La3Co4Ge4 (Immm)

The starting structure is that of La3Rh4Ge4 (Immm), with Rh replaced by Co.

Method
VASP relaxed the atoms and the lattice in PBE, with PBE PAW potentials (Co, Ge_d, La), a 520 eV cutoff, Gaussian smearing of 0.1 eV and 6×6×6 k-points along the computed cell's own vectors. The spins are collinear and spin–orbit coupling is left out, so no moment has an orbital part. An atom's moment is the part within a sphere round it, so the atoms' moments needn't add up to the cell's. In a test, a search of spin orders like the one below ended with antiparallel spins for three in four known antiferromagnets, and with parallel ones for seven in eight ferromagnets.

Computing times, on virtual CPUs of a shared server
Method | k-points | Work | Runs | Total CPU time
PBE (VASP) | 6×6×6 | 1 cell of 11 atoms, relaxed | 5 | 21 h
A total includes any relaxation, mostly from another method's geometry, and further runs for band edges, spin states, other properties or references, whose cells and meshes can differ.

The PBE formation energy is against the pure elements, each relaxed by the same method, and has no fitted corrections. In a test on known compounds, such values lay typically 0.05 eV per atom from measured enthalpies, and over 0.18 in one case of ten. It doesn't show whether the crystal is stable against other compounds.

Results
Property | Method and value
Net spin moment of the 11-atom cell | PBE gives 0.00 μB
Formation energy | PBE gives −0.559 eV/atom
Volume | PBE gives 19.13 Å³ per atom

In PBE the state given has no atom with a moment of 0.1 μB or more, and no gap or one of under 0.1 eV. Its spins started with sizes of 2.5 μB on Co. The crystal was first relaxed from a start with parallel spins, and two other patterns of signs were then tried at that geometry. The first state is the one given. The nearest other had antiparallel spins that cancel, and lay within 1 meV per atom of Co of it, above or below. So small a difference leaves the true order open. The relaxation kept the symmetry of the atoms and their starting spins. Any distortions of under 0.02 Å were then averaged out.

Structure
The crystal is orthorhombic (Immm). Its 11-atom cell in extended XYZ format, in Å:
11
Lattice="-4.1442 0 0 0 4.1319 0 2.0721 -2.0659 -12.2882" pbc="T T T"
Co 0 0 -2.485
Co 0 2.066 -6.158
Co -2.072 0 -6.13
Co -2.072 2.066 -9.803
Ge 0 2.066 -1.292
Ge -2.072 0 -10.996
Ge 0 0 -4.917
Ge -2.072 2.066 -7.371
La -2.072 2.066 -3.639
La 0 0 -8.649
La -2.072 0 0

Spin moments in μB, in the same order of atoms:
PBE: 0.00 0.00 0.00 0.00 0.00 0.00 0.00 0.00 0.00 0.00 0.00